Relaxed structures: ZrMn2B2

Films of ZrMn2B2 with (100) faces were cut to different thicknesses. Each has the bulk's composition, and bare surfaces. Indices refer to the conventional cell of the ordered crystal (I4/mmm). The in-plane lattice was held at the bulk's, and all atoms relaxed.

ZrMn2B2 (I4/mmm), spin-polarized, relaxed in PBEsol:
{"group": "I4/mmm", "cell": {"a": 3.372, "c": 9.172}, "sites": [["B", "4e", 0, 0, 0.3979], ["Mn", "4d", 0, 0.5, 0.25], ["Zr", "2a", 0, 0, 0]]}

The (100) surface of ZrMn2B2 (I4/mmm), 6.7 Å film, spin-polarized, relaxed in r2SCAN:
20
Lattice="9.2323 0 0 0 3.4454 0 0 0 18.0588" pbc="T T F"
Mn 2.172 0 6.278
Mn 7.06 0 6.278
Zr 4.616 1.723 6.56
B 0.838 1.723 6.718
B 8.394 1.723 6.718
B 3.669 0 8.114
B 5.563 0 8.114
Mn 2.299 1.723 8.156
Mn 6.933 1.723 8.156
Zr 0 0 8.278
Zr 4.616 1.723 9.781
Mn 2.317 0 9.903
Mn 6.915 0 9.903
B 0.947 1.723 9.945
B 8.285 1.723 9.945
B 3.778 0 11.341
B 5.454 0 11.341
Zr 0 0 11.499
Mn 2.444 1.723 11.781
Mn 6.789 1.723 11.781

The (100) surface of ZrMn2B2 (I4/mmm), 6.7 Å film, spin-polarized, relaxed in PBEsol:
20
Lattice="9.1719 0 0 0 3.3724 0 0 0 18.0588" pbc="T T F"
Mn 2.175 0 6.453
Mn 6.997 0 6.453
Zr 4.586 1.686 6.589
B 0.859 1.686 6.7
B 8.313 1.686 6.7
B 3.638 0 8.128
B 5.534 0 8.128
Mn 2.301 1.686 8.174
Mn 6.871 1.686 8.174
Zr 0 0 8.267
Zr 4.586 1.686 9.792
Mn 2.285 0 9.885
Mn 6.887 0 9.885
B 0.948 1.686 9.931
B 8.224 1.686 9.931
B 3.727 0 11.359
B 5.445 0 11.359
Zr 0 0 11.47
Mn 2.411 1.686 11.606
Mn 6.761 1.686 11.606

The (100) surface of ZrMn2B2 (I4/mmm), 8.4 Å film, spin-polarized, relaxed in r2SCAN:
25
Lattice="9.2323 0 0 0 3.4454 0 0 0 19.745" pbc="T T F"
Mn 2.173 0 6.243
Mn 7.059 0 6.243
Zr 4.616 1.723 6.593
B 0.833 1.723 6.698
B 8.399 1.723 6.698
B 3.676 0 8.141
B 5.556 0 8.141
Mn 2.327 1.723 8.093
Mn 6.905 1.723 8.093
Zr 0 0 8.255
Mn 2.358 0 9.873
Mn 6.874 0 9.873
B 1.027 1.723 9.873
Zr 4.616 1.723 9.873
B 8.205 1.723 9.873
Zr 0 0 11.49
B 3.676 0 11.604
B 5.556 0 11.604
Mn 2.327 1.723 11.652
Mn 6.905 1.723 11.652
B 0.833 1.723 13.047
B 8.399 1.723 13.047
Zr 4.616 1.723 13.152
Mn 2.173 0 13.502
Mn 7.059 0 13.502

The (100) surface of ZrMn2B2 (I4/mmm), 8.4 Å film, spin-polarized, relaxed in PBEsol:
25
Lattice="9.1719 0 0 0 3.3724 0 0 0 19.745" pbc="T T F"
Mn 2.183 0 6.446
Mn 6.989 0 6.446
Zr 4.586 1.686 6.611
B 0.856 1.686 6.693
B 8.316 1.686 6.693
Mn 2.317 1.686 8.139
Mn 6.855 1.686 8.139
B 3.653 0 8.152
B 5.519 0 8.152
Zr 0 0 8.256
Mn 2.325 0 9.873
Mn 6.846 0 9.873
B 0.995 1.686 9.873
Zr 4.586 1.686 9.873
B 8.177 1.686 9.873
Zr 0 0 11.489
B 3.653 0 11.593
B 5.519 0 11.593
Mn 2.317 1.686 11.606
Mn 6.855 1.686 11.606
B 0.856 1.686 13.052
Zr 4.586 1.686 13.134
B 8.316 1.686 13.052
Mn 2.183 0 13.299
Mn 6.989 0 13.299

The (100) surface of ZrMn2B2 (I4/mmm), 10.1 Å film, spin-polarized, relaxed in r2SCAN:
30
Lattice="9.2323 0 0 0 3.4454 0 0 0 21.4313" pbc="T T F"
Mn 2.167 0 6.203
Mn 7.066 0 6.203
Zr 4.616 1.723 6.568
B 0.83 1.723 6.668
B 8.403 1.723 6.668
B 3.685 0 8.118
B 5.548 0 8.118
Mn 2.317 1.723 8.064
Mn 6.915 1.723 8.064
Zr 0 0 8.25
Mn 2.333 0 9.822
Mn 6.899 0 9.822
B 0.981 1.723 9.876
Zr 4.616 1.723 9.854
B 8.251 1.723 9.876
Zr 0 0 11.577
B 3.635 0 11.555
B 5.597 0 11.555
Mn 2.283 1.723 11.609
Mn 6.949 1.723 11.609
Zr 4.616 1.723 13.182
B 0.932 1.723 13.313
B 8.301 1.723 13.313
Mn 2.299 0 13.368
Mn 6.934 0 13.368
B 3.787 0 14.763
B 5.446 0 14.763
Zr 0 0 14.863
Mn 2.449 1.723 15.228
Mn 6.783 1.723 15.228

The (100) surface of ZrMn2B2 (I4/mmm), 10.1 Å film, spin-polarized, relaxed in PBEsol:
30
Lattice="9.1719 0 0 0 3.3724 0 0 0 21.4313" pbc="T T F"
Mn 2.178 0 6.435
Mn 6.994 0 6.435
Zr 4.586 1.686 6.602
B 0.856 1.686 6.693
B 8.316 1.686 6.693
B 3.653 0 8.144
B 5.519 0 8.144
Mn 2.314 1.686 8.141
Mn 6.858 1.686 8.141
Zr 0 0 8.264
Mn 2.307 0 9.84
Mn 6.865 0 9.84
B 0.968 1.686 9.891
Zr 4.586 1.686 9.864
B 8.203 1.686 9.891
B 3.617 0 11.54
B 5.554 0 11.54
Zr 0 0 11.567
Mn 2.279 1.686 11.591
Mn 6.893 1.686 11.591
Zr 4.586 1.686 13.167
Mn 2.272 0 13.291
Mn 6.9 0 13.291
B 0.933 1.686 13.288
B 8.239 1.686 13.288
B 3.73 0 14.739
B 5.442 0 14.739
Zr 0 0 14.829
Mn 2.408 1.686 14.997
Mn 6.764 1.686 14.997

The (100) surface of ZrMn2B2 (I4/mmm), 11.8 Å film, spin-polarized, relaxed in r2SCAN:
35
Lattice="9.2323 0 0 0 3.4454 0 0 0 23.1175" pbc="T T F"
Mn 2.165 0 6.184
Mn 7.067 0 6.184
Zr 4.616 1.723 6.554
B 0.829 1.723 6.651
B 8.403 1.723 6.651
Mn 2.323 1.723 8.042
Mn 6.91 1.723 8.042
B 3.692 0 8.107
B 5.54 0 8.107
Zr 0 0 8.226
Mn 2.332 0 9.796
Mn 6.901 0 9.796
B 0.979 1.723 9.855
Zr 4.616 1.723 9.852
B 8.253 1.723 9.855
Zr 0 0 11.559
B 3.653 0 11.559
B 5.579 0 11.559
Mn 2.311 1.723 11.559
Mn 6.921 1.723 11.559
Mn 2.332 0 13.321
Mn 6.901 0 13.321
B 0.979 1.723 13.262
Zr 4.616 1.723 13.265
B 8.253 1.723 13.262
Zr 0 0 14.891
B 3.692 0 15.01
B 5.54 0 15.01
Mn 2.323 1.723 15.076
Mn 6.91 1.723 15.076
B 0.829 1.723 16.467
B 8.403 1.723 16.467
Zr 4.616 1.723 16.564
Mn 2.165 0 16.934
Mn 7.067 0 16.934

The (100) surface of ZrMn2B2 (I4/mmm), 11.8 Å film, spin-polarized, relaxed in PBEsol:
35
Lattice="9.1719 0 0 0 3.3724 0 0 0 23.1175" pbc="T T F"
Mn 2.178 0 6.439
Mn 6.994 0 6.439
Zr 4.586 1.686 6.6
B 0.857 1.686 6.687
B 8.315 1.686 6.687
B 3.656 0 8.142
B 5.516 0 8.142
Mn 2.316 1.686 8.138
Mn 6.856 1.686 8.138
Zr 0 0 8.26
Mn 2.31 0 9.839
Mn 6.862 0 9.839
B 0.966 1.686 9.884
Zr 4.586 1.686 9.871
B 8.206 1.686 9.884
Zr 0 0 11.559
B 3.639 0 11.559
B 5.533 0 11.559
Mn 2.298 1.686 11.559
Mn 6.874 1.686 11.559
B 0.966 1.686 13.233
Zr 4.586 1.686 13.247
B 8.206 1.686 13.233
Mn 2.31 0 13.279
Mn 6.862 0 13.279
Zr 0 0 14.858
B 3.656 0 14.976
B 5.516 0 14.976
Mn 2.316 1.686 14.98
Mn 6.856 1.686 14.98
B 0.857 1.686 16.43
B 8.315 1.686 16.43
Zr 4.586 1.686 16.517
Mn 2.178 0 16.679
Mn 6.994 0 16.679
